Relaxed structures: Ga4SbAs3

One point defect at a time was put into Ga4SbAs3: Ga-on-As antisite; Sb vacancy. The perfect cell has 32 atoms. Its lattice was held, and the atoms relaxed.

A neutral Ga-on-As antisite in Ga4SbAs3 (P-43m), 32-atom cell, spin-polarized, relaxed in PBE (VASP):
{"group": "I-42m", "cell": {"a": 11.742, "c": 11.742}, "sites": [["As", "2a", 0, 0, 0], ["As", "4c", 0, 0.5, 0], ["As", "16j", 0.0006, 0.2516, 0.2465], ["Ga", "2b", 0, 0, 0.5], ["Ga", "8i", 0.1164, 0.1164, 0.3642], ["Ga", "8i", 0.1225, 0.1225, 0.8723], ["Ga", "16j", 0.1189, 0.3775, 0.628], ["Sb", "8i", 0.2456, 0.2456, 0.4987]]}

A neutral Sb vacancy in Ga4SbAs3 (P-43m), 32-atom cell, spin-polarized, relaxed in PBE (VASP):
{"group": "I-43m", "cell": {"a": 11.742}, "sites": [["As", "24g", 0.0012, 0.246, 0.246], ["Ga", "8c", 0.113, 0.113, 0.887], ["Ga", "24g", 0.1298, 0.3687, 0.6313], ["Sb", "6b", 0, 0, 0.5]]}
